Relaxed structures: MgS

In MgS, every Mg atom was replaced by Ca or Ba. Each began in the structure of MgS, and the atoms and the lattice relaxed within its symmetry.

MgS (Fm-3m), relaxed in rSCAN (GPAW):
{"group": "Fm-3m", "cell": {"a": 5.199}, "sites": [["Mg", "4a", 0, 0, 0], ["S", "4b", 0, 0, 0.5]]}

BaS (Fm-3m), relaxed in rSCAN (GPAW):
{"group": "Fm-3m", "cell": {"a": 6.435}, "sites": [["Ba", "4a", 0, 0, 0], ["S", "4b", 0, 0, 0.5]]}
